Relaxed structures: Ge6SSeTe4

Biaxial strain was applied to Ge6SSeTe4 in the (0001) plane. Positive strain is tensile. Indices refer to the conventional cell of the ordered crystal (P3m1). The atoms and the rest of the lattice relaxed, so that the only stress is the imposed one.

Ge6SSeTe4 (P3m1), -1% biaxial strain in the (0001) plane, relaxed in r2SCAN+rVV10:
{"group": "P3m1", "cell": {"a": 4.028, "c": 21.447}, "sites": [["Ge", "1a", 0, 0, 0.5129], ["Ge", "1a", 0, 0, 0.9896], ["Ge", "1b", "1/3", "2/3", 0.1652], ["Ge", "1b", "1/3", "2/3", 0.6701], ["Ge", "1c", "2/3", "1/3", 0.3397], ["Ge", "1c", "2/3", "1/3", 0.8444], ["S", "1b", "1/3", "2/3", 0.896], ["Se", "1c", "2/3", "1/3", 0.5719], ["Te", "1a", 0, 0, 0.2357], ["Te", "1a", 0, 0, 0.741], ["Te", "1b", "1/3", "2/3", 0.4102], ["Te", "1c", "2/3", "1/3", 0.0605]]}

Ge6SSeTe4 (P3m1), -1% biaxial strain in the (0001) plane, relaxed in rVV10:
{"group": "P3m1", "cell": {"a": 4.122, "c": 22.054}, "sites": [["Ge", "1a", 0, 0, 0.514], ["Ge", "1a", 0, 0, 0.9893], ["Ge", "1b", "1/3", "2/3", 0.1649], ["Ge", "1b", "1/3", "2/3", 0.6701], ["Ge", "1c", "2/3", "1/3", 0.3397], ["Ge", "1c", "2/3", "1/3", 0.8454], ["S", "1b", "1/3", "2/3", 0.8965], ["Se", "1c", "2/3", "1/3", 0.5727], ["Te", "1a", 0, 0, 0.2348], ["Te", "1a", 0, 0, 0.7404], ["Te", "1b", "1/3", "2/3", 0.4095], ["Te", "1c", "2/3", "1/3", 0.0597]]}

Ge6SSeTe4 (P3m1), -2% biaxial strain in the (0001) plane, relaxed in r2SCAN+rVV10:
{"group": "P3m1", "cell": {"a": 3.987, "c": 21.748}, "sites": [["Ge", "1a", 0, 0, 0.5128], ["Ge", "1a", 0, 0, 0.9899], ["Ge", "1b", "1/3", "2/3", 0.1656], ["Ge", "1b", "1/3", "2/3", 0.6705], ["Ge", "1c", "2/3", "1/3", 0.3402], ["Ge", "1c", "2/3", "1/3", 0.8442], ["S", "1b", "1/3", "2/3", 0.8955], ["Se", "1c", "2/3", "1/3", 0.5715], ["Te", "1a", 0, 0, 0.2356], ["Te", "1a", 0, 0, 0.7409], ["Te", "1b", "1/3", "2/3", 0.4102], ["Te", "1c", "2/3", "1/3", 0.0602]]}

Ge6SSeTe4 (P3m1), -2% biaxial strain in the (0001) plane, relaxed in rVV10:
{"group": "P3m1", "cell": {"a": 4.08, "c": 22.351}, "sites": [["Ge", "1a", 0, 0, 0.5141], ["Ge", "1a", 0, 0, 0.9895], ["Ge", "1b", "1/3", "2/3", 0.1651], ["Ge", "1b", "1/3", "2/3", 0.6704], ["Ge", "1c", "2/3", "1/3", 0.34], ["Ge", "1c", "2/3", "1/3", 0.8453], ["S", "1b", "1/3", "2/3", 0.8963], ["Se", "1c", "2/3", "1/3", 0.5726], ["Te", "1a", 0, 0, 0.2346], ["Te", "1a", 0, 0, 0.7402], ["Te", "1b", "1/3", "2/3", 0.4094], ["Te", "1c", "2/3", "1/3", 0.0594]]}

Ge6SSeTe4 (P3m1), -3% biaxial strain in the (0001) plane, relaxed in r2SCAN+rVV10:
{"group": "P3m1", "cell": {"a": 3.946, "c": 22.114}, "sites": [["Ge", "1a", 0, 0, 0.513], ["Ge", "1a", 0, 0, 0.9899], ["Ge", "1b", "1/3", "2/3", 0.1656], ["Ge", "1b", "1/3", "2/3", 0.6713], ["Ge", "1c", "2/3", "1/3", 0.3407], ["Ge", "1c", "2/3", "1/3", 0.844], ["S", "1b", "1/3", "2/3", 0.8951], ["Se", "1c", "2/3", "1/3", 0.5713], ["Te", "1a", 0, 0, 0.2351], ["Te", "1a", 0, 0, 0.7411], ["Te", "1b", "1/3", "2/3", 0.4102], ["Te", "1c", "2/3", "1/3", 0.0597]]}

Ge6SSeTe4 (P3m1), -3% biaxial strain in the (0001) plane, relaxed in rVV10:
{"group": "P3m1", "cell": {"a": 4.038, "c": 22.679}, "sites": [["Ge", "1a", 0, 0, 0.5142], ["Ge", "1a", 0, 0, 0.9897], ["Ge", "1b", "1/3", "2/3", 0.1653], ["Ge", "1b", "1/3", "2/3", 0.6708], ["Ge", "1c", "2/3", "1/3", 0.3405], ["Ge", "1c", "2/3", "1/3", 0.8452], ["S", "1b", "1/3", "2/3", 0.896], ["Se", "1c", "2/3", "1/3", 0.5725], ["Te", "1a", 0, 0, 0.2343], ["Te", "1a", 0, 0, 0.7401], ["Te", "1b", "1/3", "2/3", 0.4094], ["Te", "1c", "2/3", "1/3", 0.0591]]}

Ge6SSeTe4 (P3m1), -3% biaxial strain in the (0001) plane, other dimensions held, relaxed in r2SCAN+rVV10:
{"group": "P3m1", "cell": {"a": 3.946, "c": 21.182}, "sites": [["Ge", "1a", 0, 0, 0.5121], ["Ge", "1a", 0, 0, 0.9877], ["Ge", "1b", "1/3", "2/3", 0.1636], ["Ge", "1b", "1/3", "2/3", 0.6691], ["Ge", "1c", "2/3", "1/3", 0.3386], ["Ge", "1c", "2/3", "1/3", 0.8435], ["S", "1b", "1/3", "2/3", 0.8975], ["Se", "1c", "2/3", "1/3", 0.5735], ["Te", "1a", 0, 0, 0.2367], ["Te", "1a", 0, 0, 0.7423], ["Te", "1b", "1/3", "2/3", 0.4116], ["Te", "1c", "2/3", "1/3", 0.0608]]}

Ge6SSeTe4 (P3m1), -3% biaxial strain in the (0001) plane, other dimensions held, relaxed in rVV10:
{"group": "P3m1", "cell": {"a": 4.038, "c": 21.783}, "sites": [["Ge", "1a", 0, 0, 0.5132], ["Ge", "1a", 0, 0, 0.988], ["Ge", "1b", "1/3", "2/3", 0.1638], ["Ge", "1b", "1/3", "2/3", 0.6692], ["Ge", "1c", "2/3", "1/3", 0.3388], ["Ge", "1c", "2/3", "1/3", 0.8445], ["S", "1b", "1/3", "2/3", 0.8976], ["Se", "1c", "2/3", "1/3", 0.5739], ["Te", "1a", 0, 0, 0.2357], ["Te", "1a", 0, 0, 0.7415], ["Te", "1b", "1/3", "2/3", 0.4107], ["Te", "1c", "2/3", "1/3", 0.0603]]}
